Relaxed structures from a DFT study of Zr on Li's site in LiNbO3 (R3c)

They can include metastable forms and reference structures, such as a clean host or a free molecule. Learned potentials proposed many of the starting structures, and made any amorphous part.

A periodic cell (Li15Nb16O48Zr, charge +3), relaxed in r2SCAN:
80
Lattice="-5.1376 -8.8986 0 -10.2753 0 0 -5.1376 -2.9662 -9.2559" pbc="T T T"
Li -12.807 -7.37 -9.23
Li -7.762 -7.399 -9.229
Li -10.255 -3.018 -9.235
Nb -17.813 -10.339 -8.553
Nb -12.95 -10.26 -8.55
Nb -15.461 -6.087 -8.547
Nb -10.273 -5.93 -8.501
O -9.359 -10.644 -7.785
O -14.804 -4.367 -7.781
O -6.653 -2.789 -7.78
O -9.274 -7.303 -7.655
O -11.966 -6.12 -7.659
O -6.837 -6.111 -7.655
O -9.588 -4.38 -7.654
O -11.836 -2.857 -7.653
O -14.547 -10.542 -7.635
O -17.261 -8.821 -7.632
O -12.153 -8.824 -7.648
O -14.427 -7.331 -7.631
Li -10.251 -8.917 -6.986
Li -12.863 -4.458 -6.988
Li -7.703 -4.421 -6.99
Li -15.409 -8.899 -6.813
Nb -12.837 -7.395 -6.197
Nb -7.721 -7.417 -6.199
Nb -10.268 -2.975 -6.201
Nb -5.135 -2.963 -6.171
O -10.961 -10.308 -5.383
O -8.702 -8.798 -5.363
O -13.549 -5.86 -5.357
O -6.132 -4.336 -5.374
O -13.723 -3.143 -5.376
O -8.581 -3.135 -5.356
O -16.09 -10.336 -5.336
O -13.833 -8.766 -5.339
O -16.32 -7.593 -5.331
O -11.156 -7.576 -5.322
O -8.407 -5.864 -5.329
O -11.264 -4.352 -5.332
Li -12.853 -10.369 -4.655
Li -10.273 -5.931 -4.651
Li -17.965 -10.371 -4.648
Li -15.413 -5.946 -4.648
Nb -15.407 -8.895 -3.91
Nb -10.299 -8.857 -3.946
Nb -7.728 -4.488 -3.95
Nb -12.791 -4.444 -3.948
O -4.246 -4.613 -3.057
O -7.002 -2.909 -3.061
O -4.159 -1.372 -3.056
O -11.936 -9.084 -3.044
O -6.793 -9.091 -2.997
O -14.747 -7.371 -2.988
O -9.576 -7.355 -3.027
O -11.858 -5.821 -3.023
O -6.717 -5.789 -3.036
O -9.389 -4.616 -3.025
O -12.174 -2.917 -3.04
O -9.286 -1.341 -2.99
Li -12.857 -7.45 -2.321
Li -7.664 -7.416 -2.323
Li -5.134 -2.964 -2.322
Li -10.297 -2.931 -2.32
Nb -10.27 -5.928 -1.665
Nb -5.069 -5.791 -1.677
Nb -7.624 -1.611 -1.677
Nb -2.72 -1.488 -1.675
O -13.481 -8.845 -0.753
O -6.145 -7.256 -0.751
O -8.369 -8.848 -0.709
O -11.249 -7.301 -0.727
O -13.76 -6.126 -0.699
O -8.603 -6.088 -0.718
O -10.973 -4.402 -0.722
O -5.835 -4.367 -0.718
O -3.583 -2.867 -0.724
O -8.704 -2.816 -0.705
O -11.199 -1.693 -0.747
O -6.005 -1.669 -0.718
Zr -15.406 -8.898 -0.096

A periodic cell (Li15Nb16O48Zr, charge +2, atomic moments summing to 0.9 μB), relaxed in r2SCAN:
80
Lattice="-5.1376 -8.8986 0 -10.2753 0 0 -5.1376 -2.9662 -9.2559" pbc="T T T"
Li -7.749 -7.401 -9.232
Li -10.261 -2.997 -9.249
Nb -17.802 -10.351 -8.577
Nb -12.948 -10.249 -8.555
Nb -15.439 -6.116 -8.614
Nb -10.275 -5.921 -8.507
O -9.38 -10.621 -7.773
O -6.676 -2.785 -7.778
O -9.284 -7.3 -7.666
O -11.965 -6.109 -7.66
O -9.581 -4.379 -7.653
O -14.83 -4.341 -7.746
O -11.834 -2.87 -7.65
O -14.549 -10.534 -7.64
O -17.284 -8.837 -7.607
O -12.147 -8.822 -7.648
O -14.408 -7.336 -7.642
O -6.832 -6.104 -7.648
Li -10.239 -8.923 -7.003
Li -12.885 -4.457 -7.009
Li -7.686 -4.419 -7.011
Li -15.415 -8.892 -6.827
Nb -12.85 -7.391 -6.206
Nb -7.689 -7.386 -6.249
Nb -10.269 -2.973 -6.204
Nb -5.115 -2.967 -6.185
O -10.977 -10.312 -5.387
O -13.552 -5.849 -5.362
O -6.126 -4.321 -5.355
O -13.713 -3.126 -5.365
O -8.581 -3.125 -5.362
O -16.089 -10.334 -5.339
O -13.834 -8.765 -5.342
O -8.706 -8.751 -5.332
O -16.305 -7.592 -5.34
O -11.17 -7.57 -5.328
O -8.427 -5.863 -5.334
O -11.259 -4.349 -5.328
Li -12.853 -10.37 -4.663
Li -17.964 -10.345 -4.661
Li -15.413 -5.938 -4.655
Li -10.277 -5.936 -4.672
Nb -10.276 -8.881 -3.998
Nb -7.719 -4.51 -3.985
Nb -15.413 -8.883 -3.912
Nb -12.79 -4.436 -3.942
O -4.245 -4.608 -3.054
O -4.162 -1.392 -3.065
O -11.946 -9.09 -3.045
O -6.804 -9.084 -3.01
O -14.736 -7.365 -2.994
O -9.61 -7.385 -2.998
O -11.869 -5.821 -3.035
O -6.71 -5.806 -3.045
O -9.397 -4.608 -3.028
O -12.163 -2.915 -3.035
O -7.037 -2.941 -3.013
O -9.297 -1.331 -2.997
Li -12.836 -7.45 -2.316
Li -7.66 -7.414 -2.319
Li -5.147 -2.972 -2.328
Li -10.281 -2.925 -2.322
Nb -10.232 -5.918 -1.721
Nb -5.077 -5.797 -1.675
Nb -7.595 -1.569 -1.72
Nb -2.726 -1.482 -1.678
O -6.141 -7.268 -0.755
O -11.219 -1.677 -0.752
O -13.494 -8.812 -0.743
O -8.383 -8.843 -0.717
O -11.268 -7.264 -0.699
O -13.775 -6.108 -0.693
O -8.583 -6.083 -0.727
O -10.995 -4.407 -0.713
O -5.839 -4.366 -0.721
O -3.581 -2.865 -0.725
O -8.733 -2.755 -0.685
O -5.996 -1.663 -0.716
Zr -15.397 -8.908 -0.072
Li -7.681 -4.373 -0.001

A periodic cell (Li37Nb38O114Zr, charge +3), relaxed in r2SCAN:
190
Lattice="7.7065 10.3818 4.6279 12.8441 -1.4831 -4.6279 -5.1376 11.8649 -4.6279" pbc="T T T"
O 8.313 8.98 -7.817
O 6.19 10.559 -7.817
O 8.618 11.609 -7.817
Li 5.137 8.927 -6.979
Li 10.253 8.884 -6.978
Li 7.732 13.336 -6.978
Nb 10.301 5.937 -6.225
Nb 2.562 10.358 -6.225
Nb 7.707 10.381 -6.215
Nb 10.259 14.85 -6.225
O 12.148 3.044 -5.367
O 9.279 4.583 -5.357
O 6.804 5.752 -5.37
O 4.448 7.47 -5.368
O 9.583 7.489 -5.396
O 6.712 9.013 -5.41
O 11.859 9.016 -5.368
O -0.867 10.206 -5.368
O 4.264 10.204 -5.397
O 9.39 10.205 -5.411
O 1.899 11.921 -5.358
O 7.02 11.928 -5.41
O 12.169 11.916 -5.37
O 4.148 13.479 -5.37
O 9.274 13.453 -5.396
O 11.944 14.643 -5.358
O 6.814 14.661 -5.369
O 11.842 17.896 -5.367
O 11.961 5.764 -5.35
O 1.58 9.008 -5.349
O 9.58 16.375 -5.349
Li 10.273 3.015 -4.643
Li 2.565 7.408 -4.617
Li 7.704 7.416 -4.631
Li 12.853 7.416 -4.618
Li 0.044 11.843 -4.643
Li 5.14 11.868 -4.631
Li 10.277 11.862 -4.631
Li 7.702 16.322 -4.618
Li 12.804 16.288 -4.643
Nb 10.154 0.121 -3.969
Nb -2.402 13.393 -3.968
Nb 15.368 17.631 -3.969
Nb 7.726 4.458 -3.932
Nb 12.852 4.454 -3.91
Nb -0.001 8.89 -3.91
Nb 5.125 8.901 -3.929
Nb 10.278 8.887 -3.929
Nb 2.567 13.326 -3.932
Nb 7.715 13.357 -3.929
Nb 12.826 13.36 -3.932
Nb 10.267 17.802 -3.91
O 5.815 1.543 -3.057
O 10.97 1.56 -3.06
O 8.698 3.088 -3.059
O 13.853 3.075 -3.062
O 6.018 4.271 -3.056
O 3.249 5.984 -3.056
O 8.391 5.991 -3.054
O 6.136 7.547 -3.071
O 11.273 7.537 -3.055
O -1.695 8.714 -3.061
O 3.459 8.717 -3.054
O 8.596 8.722 -3.07
O 13.744 8.721 -3.056
O 5.824 10.442 -3.07
O 10.948 10.44 -3.071
O -1.564 11.967 -3.059
O 3.562 11.984 -3.055
O 8.701 11.983 -3.071
O 13.843 11.976 -3.056
O 0.894 13.171 -3.059
O 6.036 13.16 -3.071
O 11.166 13.171 -3.054
O 16.307 13.165 -3.057
O 3.259 14.899 -3.057
O 8.387 14.893 -3.054
O 13.528 14.887 -3.058
O 0.997 16.44 -3.057
O 6.127 16.442 -3.057
O 13.716 17.618 -3.058
O 10.962 19.358 -3.061
O 8.577 -0.145 -3.031
O 3.543 3.079 -3.05
O 11.17 4.275 -3.05
O 13.531 5.993 -3.048
O 0.993 7.533 -3.048
O 0.686 10.437 -3.05
O 16.113 10.428 -3.05
O -1.846 14.892 -3.031
O 11.264 16.435 -3.05
O 16.39 16.4 -3.031
O 3.464 17.64 -3.05
O 8.595 17.622 -3.048
Li 7.681 1.505 -2.284
Li 10.279 5.945 -2.329
Li 15.37 5.905 -2.321
Li -0.002 5.985 -2.321
Li 5.142 5.959 -2.319
Li 2.578 10.373 -2.328
Li 7.707 10.382 -2.334
Li 12.819 10.373 -2.318
Li 0.032 14.843 -2.283
Li 5.159 14.814 -2.319
Li 10.263 14.829 -2.329
Li 15.407 14.799 -2.284
Li 7.754 19.257 -2.322
Nb 5.169 3.014 -1.652
Nb 0.063 3.108 -1.711
Nb 17.829 7.399 -1.71
Nb 15.357 11.868 -1.652
Nb 2.595 16.263 -1.652
Nb 5.23 20.638 -1.711
Nb 10.286 2.962 -1.615
Nb 2.567 7.414 -1.605
Nb 7.703 7.421 -1.618
Nb 12.847 7.414 -1.605
Nb -0.007 11.857 -1.615
Nb 5.146 11.865 -1.618
Nb 10.273 11.858 -1.618
Nb 7.707 16.317 -1.605
Nb 12.842 16.325 -1.615
O 1.91 0.046 -0.781
O 4.148 1.594 -0.755
O 19.558 10.529 -0.783
O 17.098 11.695 -0.755
O 1.876 17.858 -0.755
O 1.655 20.571 -0.783
O 1.649 2.775 -0.727
O 6.808 2.788 -0.746
O 4.44 4.5 -0.736
O 9.578 4.518 -0.738
O 1.563 6.049 -0.744
O 6.702 6.059 -0.748
O 11.851 6.054 -0.742
O 4.243 7.231 -0.74
O 9.38 7.247 -0.742
O 14.531 7.228 -0.744
O 17.325 8.94 -0.727
O 1.887 8.958 -0.742
O 7.015 8.962 -0.748
O 12.168 8.959 -0.739
O 4.155 10.501 -0.741
O 9.283 10.493 -0.748
O 14.435 10.494 -0.736
O 1.693 11.694 -0.738
O 6.823 11.692 -0.748
O 11.953 11.674 -0.748
O 4.466 13.413 -0.748
O 9.586 13.399 -0.741
O 14.734 13.401 -0.746
O 11.85 14.934 -0.737
O 1.579 14.958 -0.746
O 6.709 14.958 -0.74
O 9.383 16.136 -0.743
O 4.246 16.154 -0.737
O 7.026 17.869 -0.743
O 4.147 19.432 -0.727
Li 5.142 8.892 -0.055
Li 10.28 8.906 -0.057
Li 7.699 13.35 -0.057
Li 2.556 4.483 0.009
Li 7.681 4.455 -0.017
Li 15.391 8.872 0.009
Li 12.853 13.324 -0.017
Li 2.586 13.368 -0.017
Li 5.173 17.792 0.009
Nb 5.132 5.927 0.698
Nb 10.247 5.878 0.659
Nb 2.536 10.432 0.659
Nb 7.706 10.382 0.678
Nb 12.851 10.38 0.698
Nb 5.135 14.838 0.698
Nb 10.335 14.834 0.659
O 3.456 5.745 1.582
O 5.812 7.476 1.571
O 10.983 7.466 1.558
O 3.544 9.004 1.558
O 8.688 9.037 1.601
O 13.848 9.02 1.581
O 6.051 10.206 1.601
O 11.171 10.195 1.571
O 8.382 11.905 1.601
O 6.138 13.476 1.57
O 8.594 14.677 1.558
O 5.816 16.381 1.582
Li 7.679 7.427 2.271
Li 10.281 11.834 2.271
Li 5.162 11.884 2.271
Zr 7.707 10.381 4.52

A periodic cell (Li37Nb38O114Zr, charge +2, atomic moments summing to 0.9 μB), relaxed in r2SCAN:
190
Lattice="7.7065 10.3818 4.6279 12.8441 -1.4831 -4.6279 -5.1376 11.8649 -4.6279" pbc="T T T"
O 8.294 9.003 -7.764
O 6.175 10.555 -7.797
O 8.617 11.626 -7.795
Li 5.154 8.909 -6.992
Li 10.242 8.876 -6.984
Li 7.733 13.321 -6.977
Nb 10.303 5.925 -6.224
Nb 2.566 10.344 -6.228
Nb 7.718 10.356 -6.192
Nb 10.267 14.838 -6.224
O 12.152 3.036 -5.372
O 6.827 5.74 -5.365
O 11.97 5.752 -5.353
O 4.446 7.472 -5.351
O 9.592 7.475 -5.388
O 1.587 8.992 -5.352
O 6.719 9.002 -5.377
O 11.864 9.005 -5.363
O -0.849 10.196 -5.362
O 4.263 10.197 -5.389
O 9.402 10.203 -5.386
O 1.896 11.904 -5.362
O 7.019 11.922 -5.408
O 12.165 11.903 -5.373
O 9.282 13.446 -5.391
O 4.147 13.454 -5.371
O 11.947 14.642 -5.353
O 6.815 14.651 -5.363
O 9.58 16.367 -5.353
O 11.837 17.886 -5.372
O 9.296 4.565 -5.348
Li 10.291 3.001 -4.64
Li 2.568 7.398 -4.617
Li 7.715 7.397 -4.62
Li 12.857 7.405 -4.617
Li 0.045 11.838 -4.639
Li 5.146 11.855 -4.633
Li 10.287 11.861 -4.622
Li 7.706 16.305 -4.618
Li 12.812 16.293 -4.622
Nb 10.165 0.107 -3.967
Nb -2.415 13.387 -3.963
Nb 15.42 17.596 -4.007
Nb 7.733 4.449 -3.929
Nb 12.854 4.441 -3.914
Nb 0.005 8.88 -3.909
Nb 5.125 8.889 -3.921
Nb 10.287 8.877 -3.923
Nb 2.574 13.311 -3.933
Nb 7.717 13.341 -3.932
Nb 12.852 13.351 -3.937
Nb 10.268 17.787 -3.911
O 5.825 1.539 -3.054
O 10.975 1.549 -3.064
O 3.559 3.076 -3.056
O 8.701 3.072 -3.058
O 13.854 3.069 -3.058
O 6.031 4.267 -3.055
O 11.172 4.26 -3.05
O 3.256 5.985 -3.053
O 8.401 5.986 -3.051
O 6.138 7.537 -3.056
O 11.276 7.521 -3.051
O -1.685 8.706 -3.055
O 8.605 8.711 -3.062
O 13.745 8.712 -3.058
O 5.827 10.433 -3.063
O 10.963 10.423 -3.061
O 16.123 10.415 -3.051
O -1.57 11.961 -3.055
O 3.565 11.966 -3.05
O 8.706 11.969 -3.069
O 13.85 11.96 -3.053
O 6.038 13.149 -3.066
O 0.893 13.152 -3.062
O 11.178 13.151 -3.063
O 16.313 13.156 -3.059
O 3.263 14.865 -3.052
O 8.402 14.871 -3.054
O 0.995 16.419 -3.064
O 6.145 16.405 -3.067
O 11.264 16.426 -3.052
O 10.965 19.346 -3.065
O 8.577 -0.157 -3.04
O 13.531 5.98 -3.045
O 1.002 7.524 -3.047
O 3.459 8.715 -3.043
O 0.692 10.425 -3.045
O -1.842 14.897 -3.033
O 13.539 14.867 -3.048
O 16.419 16.37 -3.026
O 3.456 17.605 -3.045
O 8.595 17.612 -3.047
O 13.717 17.605 -3.045
Li 7.688 1.49 -2.283
Li 5.149 5.945 -2.317
Li 10.282 5.927 -2.322
Li 15.374 5.898 -2.317
Li 0.012 5.966 -2.322
Li 2.577 10.366 -2.323
Li 7.713 10.37 -2.327
Li 12.837 10.358 -2.324
Li 0.036 14.827 -2.284
Li 5.159 14.803 -2.324
Li 10.287 14.817 -2.329
Li 15.417 14.797 -2.289
Li 7.746 19.245 -2.313
Nb 5.173 2.997 -1.651
Nb 0.077 3.099 -1.715
Nb 17.834 7.388 -1.708
Nb 15.372 11.863 -1.653
Nb 2.596 16.266 -1.662
Nb 5.253 20.673 -1.715
Nb 10.286 2.95 -1.613
Nb 2.573 7.407 -1.603
Nb 7.711 7.412 -1.611
Nb 12.853 7.402 -1.608
Nb -0.007 11.849 -1.616
Nb 5.15 11.854 -1.617
Nb 10.282 11.855 -1.623
Nb 7.705 16.302 -1.611
Nb 12.882 16.363 -1.642
O 1.898 0.09 -0.765
O 19.575 10.51 -0.777
O 17.105 11.687 -0.763
O 1.643 20.562 -0.779
O 4.157 1.591 -0.748
O 1.663 2.791 -0.727
O 6.814 2.777 -0.741
O 4.451 4.498 -0.741
O 9.565 4.485 -0.739
O 1.572 6.042 -0.739
O 6.713 6.049 -0.743
O 11.855 6.046 -0.732
O 4.25 7.226 -0.737
O 9.388 7.228 -0.732
O 14.534 7.222 -0.745
O 1.887 8.949 -0.742
O 12.169 8.945 -0.736
O 17.319 8.932 -0.735
O 7.026 8.955 -0.747
O 4.157 10.491 -0.737
O 9.288 10.491 -0.746
O 14.443 10.484 -0.743
O 1.692 11.688 -0.734
O 6.827 11.684 -0.747
O 11.962 11.673 -0.747
O 4.466 13.399 -0.747
O 9.597 13.391 -0.745
O 14.743 13.391 -0.746
O 1.569 14.933 -0.748
O 6.713 14.941 -0.74
O 11.857 14.95 -0.746
O 4.246 16.14 -0.732
O 9.383 16.128 -0.745
O 1.849 17.82 -0.748
O 7.031 17.848 -0.734
O 4.111 19.471 -0.678
Li 7.716 13.34 -0.051
Li 7.689 4.439 -0.009
Li 2.571 4.476 0.011
Li 5.151 8.885 -0.047
Li 10.288 8.897 -0.045
Li 15.402 8.858 0.005
Li 12.853 13.339 -0.03
Li 2.585 13.362 -0.047
Li 5.168 17.798 -0.001
Nb 10.365 14.838 0.637
Nb 5.136 5.916 0.699
Nb 10.265 5.863 0.66
Nb 2.544 10.422 0.66
Nb 7.713 10.375 0.678
Nb 12.861 10.373 0.688
Nb 5.144 14.831 0.697
O 3.46 5.745 1.583
O 10.951 7.398 1.627
O 5.82 7.465 1.57
O 3.543 8.991 1.556
O 8.697 9.034 1.602
O 13.845 9.007 1.58
O 6.051 10.193 1.591
O 11.174 10.186 1.561
O 8.388 11.903 1.591
O 6.141 13.467 1.571
O 8.613 14.662 1.553
O 5.834 16.365 1.585
Li 7.704 7.415 2.276
Li 10.29 11.833 2.267
Li 5.179 11.87 2.277
Zr 7.717 10.353 4.553

A periodic cell (Li15Nb16O48Zr, charge +3), relaxed in HSE06:
80
Lattice="-5.1376 -8.8986 0 -10.2753 0 0 -5.1376 -2.9662 -9.2559" pbc="T T T"
Li -12.8 -7.371 -9.255
Nb -17.827 -10.344 -8.554
Nb -12.94 -10.267 -8.55
Nb -15.46 -6.073 -8.548
Nb -10.273 -5.93 -8.499
O -9.335 -10.674 -7.79
O -14.842 -4.376 -7.787
O -6.641 -2.752 -7.786
O -11.921 -6.157 -7.652
O -6.791 -6.154 -7.652
O -11.823 -2.798 -7.65
O -14.492 -10.58 -7.632
O -17.321 -8.853 -7.627
O -12.211 -8.842 -7.646
O -14.422 -7.264 -7.627
O -9.264 -7.246 -7.648
O -9.642 -4.401 -7.646
Li -10.255 -8.91 -7.008
Li -12.857 -4.456 -7.011
Li -7.705 -4.428 -7.012
Li -15.407 -8.899 -6.841
Nb -12.839 -7.396 -6.192
Nb -7.72 -7.415 -6.192
Nb -10.267 -2.973 -6.194
Nb -5.136 -2.964 -6.18
O -10.908 -10.331 -5.373
O -6.142 -4.28 -5.366
O -13.771 -3.178 -5.364
O -16.04 -10.352 -5.335
O -13.845 -8.715 -5.337
O -8.714 -8.739 -5.35
O -16.361 -7.628 -5.327
O -11.2 -7.615 -5.31
O -13.492 -5.881 -5.345
O -8.353 -5.882 -5.318
O -11.278 -4.294 -5.321
O -8.627 -3.174 -5.341
Li -17.966 -10.371 -4.676
Li -12.851 -10.37 -4.683
Li -15.412 -5.942 -4.678
Li -10.273 -5.93 -4.68
Nb -15.408 -8.895 -3.904
Nb -10.299 -8.856 -3.935
Nb -7.726 -4.489 -3.938
Nb -12.79 -4.442 -3.937
O -11.893 -9.12 -3.037
O -6.754 -9.121 -2.998
O -14.791 -7.391 -2.99
O -9.635 -7.372 -3.013
O -11.842 -5.762 -3.012
O -6.708 -5.738 -3.03
O -9.345 -4.662 -3.014
O -4.209 -4.66 -3.04
O -12.223 -2.937 -3.033
O -7.06 -2.922 -3.042
O -9.279 -1.292 -2.992
O -4.138 -1.317 -3.038
Li -7.659 -7.416 -2.35
Li -5.133 -2.964 -2.35
Li -12.858 -7.454 -2.348
Li -10.297 -2.927 -2.347
Nb -10.272 -5.926 -1.653
Nb -5.064 -5.803 -1.669
Nb -7.635 -1.608 -1.671
Nb -2.711 -1.478 -1.667
O -13.481 -8.863 -0.744
O -8.329 -8.868 -0.713
O -11.274 -7.243 -0.719
O -6.133 -7.248 -0.741
O -13.798 -6.151 -0.702
O -8.643 -6.136 -0.709
O -10.912 -4.409 -0.717
O -5.777 -4.394 -0.714
O -8.707 -2.772 -0.71
O -3.587 -2.804 -0.719
O -11.212 -1.683 -0.735
O -6.058 -1.703 -0.711
Zr -15.406 -8.895 -0.085
Li -2.624 -4.426 0
Li -5.124 -0.054 -0.003

A periodic cell (Li15Nb16O48Zr, charge +2, net moment 1 μB), relaxed in HSE06:
80
Lattice="-5.1376 -8.8986 0 -10.2753 0 0 -5.1376 -2.9662 -9.2559" pbc="T T T"
Li -7.748 -7.392 -9.243
Nb -17.786 -10.355 -8.574
Nb -12.942 -10.257 -8.554
Nb -15.469 -6.112 -8.604
Nb -10.272 -5.925 -8.501
O -9.352 -10.667 -7.779
O -14.861 -4.356 -7.76
O -6.666 -2.751 -7.782
O -9.276 -7.248 -7.651
O -11.919 -6.149 -7.651
O -14.495 -10.576 -7.63
O -17.334 -8.859 -7.596
O -12.205 -8.84 -7.641
O -14.403 -7.261 -7.638
O -6.805 -6.151 -7.628
O -9.633 -4.404 -7.642
O -11.82 -2.821 -7.629
Li -10.237 -8.93 -7.014
Li -12.88 -4.46 -7.027
Li -7.686 -4.424 -7.034
Li -15.409 -8.892 -6.853
Nb -12.846 -7.391 -6.199
Nb -7.698 -7.402 -6.226
Nb -10.27 -2.973 -6.197
Nb -5.116 -2.974 -6.195
O -10.919 -10.344 -5.383
O -6.135 -4.28 -5.363
O -16.04 -10.352 -5.334
O -13.851 -8.711 -5.343
O -8.729 -8.717 -5.34
O -16.357 -7.628 -5.323
O -11.211 -7.612 -5.311
O -13.493 -5.875 -5.346
O -8.362 -5.885 -5.322
O -11.269 -4.297 -5.311
O -13.761 -3.172 -5.349
O -8.623 -3.164 -5.347
Li -17.968 -10.351 -4.694
Li -12.844 -10.36 -4.696
Li -15.409 -5.937 -4.674
Li -10.268 -5.939 -4.69
Nb -10.281 -8.875 -3.967
Nb -7.716 -4.5 -3.971
Nb -15.409 -8.889 -3.904
Nb -12.786 -4.438 -3.931
O -4.131 -1.342 -3.05
O -11.906 -9.133 -3.042
O -6.762 -9.117 -3.009
O -14.781 -7.388 -2.993
O -9.644 -7.426 -2.999
O -11.841 -5.769 -3.021
O -6.704 -5.744 -3.035
O -9.338 -4.652 -3.042
O -4.205 -4.662 -3.038
O -12.207 -2.943 -3.021
O -7.068 -2.927 -3.011
O -9.287 -1.293 -3.001
Li -7.66 -7.413 -2.353
Li -12.828 -7.461 -2.327
Li -5.132 -2.975 -2.35
Li -10.279 -2.926 -2.346
Nb -10.225 -5.912 -1.718
Nb -5.067 -5.808 -1.66
Nb -7.612 -1.593 -1.697
Nb -2.715 -1.473 -1.665
O -13.484 -8.851 -0.742
O -8.348 -8.868 -0.719
O -6.127 -7.255 -0.739
O -11.318 -7.237 -0.669
O -13.814 -6.133 -0.687
O -8.615 -6.139 -0.716
O -10.935 -4.385 -0.667
O -5.784 -4.389 -0.716
O -3.588 -2.804 -0.716
O -8.724 -2.734 -0.702
O -11.232 -1.668 -0.73
O -6.052 -1.696 -0.703
Zr -15.387 -8.902 -0.052
Li -7.671 -4.39 -0.011
Li -5.137 -0.027 -0.015

A periodic cell (Li15Nb16O48Zr, charge +3), relaxed in DD-RSH-CAM:
80
Lattice="-5.1376 -8.8986 0 -10.2753 0 0 -5.1376 -2.9662 -9.2559" pbc="T T T"
Nb -17.83 -10.344 -8.555
Nb -12.94 -10.269 -8.552
Nb -15.458 -6.072 -8.551
Nb -10.273 -5.93 -8.5
O -9.326 -10.691 -7.794
O -14.862 -4.374 -7.791
O -6.63 -2.735 -7.79
O -6.775 -6.172 -7.652
O -11.815 -2.776 -7.65
O -14.474 -10.598 -7.629
O -17.346 -8.86 -7.625
O -12.235 -8.846 -7.646
O -14.416 -7.239 -7.625
O -9.256 -7.224 -7.645
O -11.905 -6.174 -7.649
O -9.664 -4.406 -7.644
Li -10.258 -8.905 -7.014
Li -12.852 -4.456 -7.017
Li -7.707 -4.433 -7.018
Li -15.407 -8.898 -6.846
Nb -12.839 -7.397 -6.191
Nb -7.72 -7.415 -6.192
Nb -10.267 -2.973 -6.193
Nb -5.136 -2.964 -6.178
O -10.887 -10.336 -5.37
O -6.149 -4.259 -5.363
O -13.786 -3.195 -5.361
O -16.02 -10.355 -5.335
O -13.852 -8.696 -5.337
O -8.722 -8.717 -5.345
O -16.373 -7.644 -5.328
O -11.214 -7.632 -5.306
O -13.468 -5.885 -5.341
O -8.331 -5.887 -5.313
O -11.285 -4.273 -5.316
O -8.643 -3.192 -5.337
Li -17.966 -10.369 -4.684
Li -12.853 -10.371 -4.691
Li -15.41 -5.943 -4.686
Li -10.273 -5.93 -4.69
Nb -15.409 -8.895 -3.906
Nb -10.3 -8.856 -3.931
Nb -7.725 -4.489 -3.934
Nb -12.791 -4.442 -3.933
O -11.881 -9.135 -3.034
O -6.742 -9.134 -2.999
O -14.809 -7.396 -2.991
O -9.66 -7.375 -3.01
O -11.832 -5.74 -3.009
O -6.7 -5.72 -3.028
O -9.331 -4.682 -3.01
O -4.194 -4.679 -3.034
O -12.242 -2.939 -3.031
O -7.084 -2.925 -3.036
O -9.274 -1.275 -2.993
O -4.129 -1.295 -3.032
Li -12.861 -7.456 -2.356
Li -7.656 -7.417 -2.358
Li -5.133 -2.963 -2.356
Li -10.297 -2.924 -2.355
Nb -10.272 -5.926 -1.652
Nb -5.064 -5.809 -1.668
Nb -7.64 -1.605 -1.669
Nb -2.707 -1.475 -1.665
O -13.483 -8.869 -0.74
O -8.312 -8.872 -0.714
O -11.286 -7.222 -0.717
O -6.127 -7.246 -0.737
O -13.81 -6.165 -0.704
O -8.655 -6.157 -0.708
O -10.888 -4.409 -0.715
O -5.754 -4.402 -0.712
O -8.713 -2.755 -0.712
O -3.592 -2.78 -0.716
O -11.217 -1.679 -0.732
O -6.075 -1.719 -0.708
Zr -15.406 -8.895 -0.081
Li -7.657 -4.405 -0.006
Li -2.627 -4.423 -0.006
Li -5.125 -0.058 -0.01

A periodic cell (Li15Nb16O48Zr, charge +2, net moment 1 μB), relaxed in DD-RSH-CAM:
80
Lattice="-5.1376 -8.8986 0 -10.2753 0 0 -5.1376 -2.9662 -9.2559" pbc="T T T"
Li -7.753 -7.387 -9.246
Nb -17.783 -10.349 -8.572
Nb -12.944 -10.259 -8.556
Nb -15.482 -6.114 -8.594
Nb -10.272 -5.927 -8.5
O -9.345 -10.691 -7.786
O -14.875 -4.353 -7.776
O -6.654 -2.737 -7.791
O -14.48 -10.593 -7.629
O -17.352 -8.859 -7.595
O -12.23 -8.846 -7.638
O -14.401 -7.236 -7.63
O -9.269 -7.227 -7.647
O -11.906 -6.167 -7.649
O -6.795 -6.163 -7.619
O -9.657 -4.409 -7.641
O -11.815 -2.799 -7.618
Li -10.24 -8.931 -7.025
Li -12.875 -4.459 -7.033
Li -7.69 -4.425 -7.042
Li -15.409 -8.892 -6.853
Nb -12.845 -7.391 -6.198
Nb -7.705 -7.407 -6.212
Nb -10.27 -2.973 -6.195
Nb -5.115 -2.975 -6.195
O -10.896 -10.349 -5.388
O -8.735 -8.712 -5.351
O -6.14 -4.264 -5.369
O -8.633 -3.177 -5.351
O -16.019 -10.355 -5.331
O -13.86 -8.691 -5.341
O -16.373 -7.643 -5.319
O -11.224 -7.63 -5.309
O -13.468 -5.88 -5.34
O -8.335 -5.888 -5.318
O -11.275 -4.275 -5.306
O -13.775 -3.193 -5.348
Li -17.967 -10.356 -4.701
Li -12.841 -10.357 -4.708
Li -15.407 -5.936 -4.679
Li -10.265 -5.938 -4.702
Nb -10.284 -8.875 -3.958
Nb -7.715 -4.484 -3.96
Nb -15.408 -8.891 -3.903
Nb -12.784 -4.439 -3.926
O -9.32 -4.641 -3.063
O -11.892 -9.15 -3.044
O -6.748 -9.129 -3.008
O -14.801 -7.394 -2.992
O -9.645 -7.435 -3.021
O -11.826 -5.75 -3.018
O -6.699 -5.719 -3.034
O -4.188 -4.682 -3.031
O -12.229 -2.945 -3.018
O -7.072 -2.921 -3.022
O -9.281 -1.278 -3.001
O -4.121 -1.322 -3.045
Li -7.653 -7.411 -2.358
Li -5.127 -2.975 -2.356
Li -12.827 -7.465 -2.33
Li -10.287 -2.918 -2.349
Nb -10.224 -5.918 -1.715
Nb -5.067 -5.813 -1.657
Nb -7.624 -1.595 -1.687
Nb -2.71 -1.469 -1.662
O -13.482 -8.866 -0.74
O -8.334 -8.87 -0.722
O -11.342 -7.248 -0.662
O -6.123 -7.248 -0.736
O -8.623 -6.155 -0.71
O -13.828 -6.147 -0.686
O -5.763 -4.395 -0.714
O -3.595 -2.78 -0.712
O -8.725 -2.727 -0.71
O -11.239 -1.658 -0.722
O -6.074 -1.714 -0.702
O -10.929 -4.357 -0.65
Zr -15.388 -8.897 -0.054
Li -7.667 -4.395 -0.012
Li -5.144 -0.034 -0.019
